Monoclinic HfZrTi2Ge4Si4 from first principles

HfZrTi2Ge4Si4 was modelled from HfTiGe2Si2 (C2; itself made from TiSi2 by substitution) by replacing 50% of the Hf by Zr in an ordered pattern.

Method
GPAW relaxed the cell in PBEsol, with GPAW's PBE PAW data sets, plane waves to 550 eV, Gaussian smearing of 0.1 eV. A copy was also relaxed with the machine-learned potential PET-OMAD-S.

Computing times, on virtual CPUs of a shared server
Method | k-points | One run
PBEsol (GPAW) | 6×5×5 | 2.2 min on 6 CPUs
PET-OMAD-S | n/a | under 1 s on 1 CPU
One run is the wall time to compute the 12-atom cell from scratch, at fixed geometry with those k-points, plus any analysis of its bands, orbitals and charges, which differs between methods.

The density of states is a broadened average over interpolated bands, and can be 20% or more from the value at the Fermi level itself. The k-mesh alone can make changes of about 3% in the density of states, so its trend here is hardly resolved.

Properties
Formation energy (eV/atom): PBEsol gives −0.569, PET-OMAD-S gives −0.565
Volume per atom (Å³): PBEsol gives 15.76, PET-OMAD-S gives 15.76
Bulk modulus (GPa): PET-OMAD-S gives 123
Density of states within 0.4 eV of E_F (states/eV per atom): PBEsol gives 0.34

It has no band gap in PBEsol.

Stability
At 0 K, PET-OMAD-S finds no imaginary vibration in a supercell of 24 atoms.

Structure
data_HfZrTi2Ge4Si4
_symmetry_space_group_name_H-M 'C2'
_symmetry_Int_Tables_number 5
_cell_length_a 8.84
_cell_length_b 8.557
_cell_length_c 5.001
_cell_angle_alpha 90
_cell_angle_beta 90.06
_cell_angle_gamma 90
loop_
_atom_site_label
_atom_site_fract_x
_atom_site_fract_y
_atom_site_fract_z
Si1 0 0.337 0.5
Si2 0 0.8356 0
Si3 0.2496 0.5885 0.2495
Ti1 0.25 0.2513 0.25
Ge1 0 0.6625 0.5
Ge2 0 0.1632 0
Ge3 0.2497 0.41 0.7502
Zr1 0 0.001 0.5
Hf1 0 0.5011 0